TiVRh (P2/c)

TiVRh was modelled from V2Rh (C2/m) by making a 2 + 2 superlattice of V and Ti (010) planes.

Method
The geometry is from r2SCAN (500 eV cutoff) under symmetry constraints. Values from the hybrid HSE06, PBEsol and the machine-learned potential PET-OMAD-S follow a separate relaxation.

Computing times, on virtual CPUs of a shared AMD EPYC server
Method | k-points | One run
r2SCAN | 5×6×4 | 3.6 min on 2 CPUs
PBEsol | 5×6×4 | 1.9 min on 2 CPUs
r2SCAN+SOC | 5×6×4 | 2.5 min on 12 CPUs
HSE06 | 5×6×4 | 2 min on 16 CPUs
HISS | 5×6×4 | 2.5 min on 16 CPUs
PET-OMAD-S | n/a | under 1 s on 1 CPU
One run is the wall time to compute the 24-atom cell from scratch, at fixed geometry with those k-points, plus any analysis of its bands, orbitals and charges, which differs between methods.

HSE06 tends to make a metal's bands too wide and its moments too large, so a GGA is often nearer to measurement. The density of states is a broadened average over interpolated bands, and can be 20% or more from the value at the Fermi level itself.

Structure
data_TiVRh
_symmetry_space_group_name_H-M 'P2/c'
_symmetry_Int_Tables_number 13
_cell_length_a 6.052
_cell_length_b 6.198
_cell_length_c 9.678
_cell_angle_alpha 90
_cell_angle_beta 108.31
_cell_angle_gamma 90
loop_
_atom_site_label
_atom_site_fract_x
_atom_site_fract_y
_atom_site_fract_z
Ti1 0 0.3755 0.25
V1 0 0.1228 0.75
Ti2 0.5 0.3683 0.25
V2 0.5 0.1164 0.75
Ti3 0.1785 0.6386 0.0724
V3 0.1709 0.1102 0.0818
Rh1 0.3122 0.6322 0.3998
Rh2 0.3169 0.1194 0.4046

Properties
Property | r2SCAN | HSE06 | PBEsol | PET-OMAD-S
Formation energy (eV/atom) | −0.411 | −0.486 | −0.380 | −0.388
Volume per atom (Å³) | 14.36 | 14.27 | 14.02 | 14.00
Bulk modulus (GPa) | n/a | n/a | 191 | 177
Density of states within 0.4 eV of E_F (states/eV per atom) | 0.97 | 0.61 | 1.04 | n/a
Shear modulus (GPa) | n/a | n/a | 60 | 60
Debye temperature from elasticity (K) | n/a | n/a | 382 | 382

It has no band gap in r2SCAN, and the states at the Fermi level are mainly V d and Ti d. It has none in HSE06 or HISS either.

Stability
At 0 K, PBEsol finds no imaginary vibration at the zone centre.